Orthorhombic Rb2Fe2As2O7 from first principles

The starting structure is that of Cs2Al2As2O7 (Imm2), with Al replaced by Fe, and Cs replaced by Rb.

VASP relaxed the atoms and the lattice in PBE+U, with PBE PAW potentials (O, Fe_pv, As, Rb_sv), a 520 eV cutoff, Gaussian smearing of 0.05 eV, U = 5.3 eV on Fe d and 5×5×5 k-points along the computed cell's own vectors. r2SCAN was run once at that geometry, with no U, from the same starting spins. The spins are collinear and spin–orbit coupling is left out, so no moment has an orbital part. An atom's moment is the part within a sphere round it, so the atoms' moments needn't add up to the cell's. In a test, such moments on V to Ni lay typically 0.2 to 0.4 μB from measured ordered moments. In a test, a search of spin orders like the one below ended with antiparallel spins for three in four known antiferromagnets, and with parallel ones for seven in eight ferromagnets.

Computing times, on virtual CPUs of a shared Intel Xeon server
Method | k-points | Work | Runs | Total CPU time
PBE+U (VASP) | 5×5×5 | 1 cell of 13 atoms, relaxed | 8 | 2.7 h
r2SCAN (VASP) | 5×5×5 | 1 cell of 13 atoms, fixed geometry | 1 | 52 min
A total includes any relaxation, mostly from another method's geometry, and further runs for band edges, spin states, other properties or references, whose cells and meshes can differ.

The PBE+U formation energy is against the pure elements, each relaxed by the same method but with no U on Fe. It includes the fitted corrections of Wang et al. (2021) that the Materials Project uses: −0.687 eV for each O and −2.256 eV for each Fe. In a test on known compounds, such values lay typically 0.05 eV per atom from measured enthalpies, and over 0.18 in one case of ten. It doesn't show whether the crystal is stable against other compounds.

The crystal is orthorhombic (Imm2). Its 13-atom cell in JSON:
{"lattice_angstrom": [[-2.8541, 4.8861, 4.7418], [2.8541, -4.8861, 4.7418], [2.8541, 4.8861, -4.7418]], "species": ["O", "O", "O", "O", "O", "O", "O", "Fe", "Fe", "As", "As", "Rb", "Rb"], "fractional": [[0.2779, 0.7352, 0.0189], [0.9794, 0.9794, 0.0], [0.0985, 0.2572, 0.8413], [0.2779, 0.259, 0.5428], [0.7162, 0.259, 0.9811], [0.7162, 0.7352, 0.4572], [0.4159, 0.2572, 0.1587], [0.8849, 0.058, 0.8269], [0.2311, 0.058, 0.1731], [0.1053, 0.3921, 0.7132], [0.6789, 0.3921, 0.2868], [0.662, 0.662, 0.0], [0.3251, 0.8251, 0.5]]}

Spin moments in μB, in the same order of atoms:
PBE+U: −0.11 0.00 0.10 −0.11 0.11 0.11 −0.10 4.18 −4.18 0.00 0.00 0.00 0.00
r2SCAN: −0.14 0.00 0.14 −0.14 0.14 0.14 −0.14 3.95 −3.95 0.00 0.00 0.00 0.00

Property | Method and value
Net spin moment of the 13-atom cell | PBE+U gives 0.00 μB, r2SCAN gives 0.00 μB
Formation energy | PBE+U gives −1.818 eV/atom
Volume | PBE+U gives 20.35 Å³ per atom

In PBE+U the state given has antiparallel spins that cancel, and a gap at the computed k-points. Its spins started with sizes of 5 μB on Fe. The crystal was first relaxed from a start with parallel spins, and two other patterns of signs were then tried at that geometry. The lower lay 101 meV per atom of Fe below the first state, so it was relaxed in its turn and is the one given. The first had parallel spins, with a net moment of 10.00 μB for this cell. An order that wasn't tried may lie lower. The relaxation kept the symmetry of the atoms and their starting spins. Any distortions of under 0.02 Å were then averaged out.